PdAuCu2In8 (I4/mmm)

This crystal was built from AuCuIn4 (P4/mmm) by replacing 50% of the Au by Ag in an ordered pattern, then replacing Ag by Pd.

Our DFT code relaxed the cell in r2SCAN, with our DFT code's soft PAW datasets, plane waves to 500 eV, Gaussian smearing of 0.1 eV. A copy was also relaxed with the hybrid HSE06 (our DFT code) and PBEsol (our DFT code).

Computing times, on virtual CPUs of a shared AMD EPYC server
Method | k-points | One run
r2SCAN (our DFT code) | 5×5×5 | 56 s on 1 CPU
r2SCAN (VASP) | 5×5×5 | not given
PBEsol (our DFT code) | 5×5×5 | 35 s on 1 CPU
r2SCAN (our DFT code, second run) | 5×5×5 | 38 s on 1 CPU
MS-PBEl (VASP) | 5×5×5 | not given
HSE06 (our DFT code) | 5×5×5 | 51 s on 8 CPUs
One run is the wall time to compute the 12-atom cell from scratch, at fixed geometry with those k-points, plus any analysis of its bands, orbitals and charges, which differs between methods.

HSE06 tends to make a metal's bands too wide and its moments too large, so a GGA is often nearer to measurement. The density of states is a broadened average over interpolated bands, and can be 20% or more from the value at the Fermi level itself.

The crystal is tetragonal (I4/mmm). Its primitive cell in extended XYZ format, in Å:
12
Lattice="-4.5186 4.5186 0 -4.5186 -4.5186 0 4.5186 0 6.3865" pbc="T T T"
Cu 0 0 0
Cu -4.519 0 0
In -4.48 -2.259 1.538
In -4.558 2.259 1.538
In 0.039 2.259 4.848
In -0.039 -2.259 4.848
In -6.778 0.039 1.538
In -2.259 -0.039 1.538
In 2.259 0.039 4.848
In -2.259 -0.039 4.848
Pd -2.259 -2.259 3.193
Au -2.259 2.259 3.193

Property | Method and value
Formation energy (eV/atom) | r2SCAN gives −0.235, HSE06 gives −0.231, PBEsol gives −0.177
Volume per atom (Å³) | r2SCAN gives 21.73, HSE06 gives 21.99, PBEsol gives 21.36
Bulk modulus (GPa) | HSE06 gives 68, PBEsol gives 76
Density of states within 0.4 eV of E_F (states/eV per atom) | r2SCAN gives 0.35, HSE06 gives 0.32, PBEsol gives 0.36
Highest phonon at Γ (cm⁻¹) | HSE06 gives 168, PBEsol gives 176

It has no band gap in r2SCAN. It has none in HSE06 either.

At 0 K, PBEsol finds no imaginary vibration at the zone centre.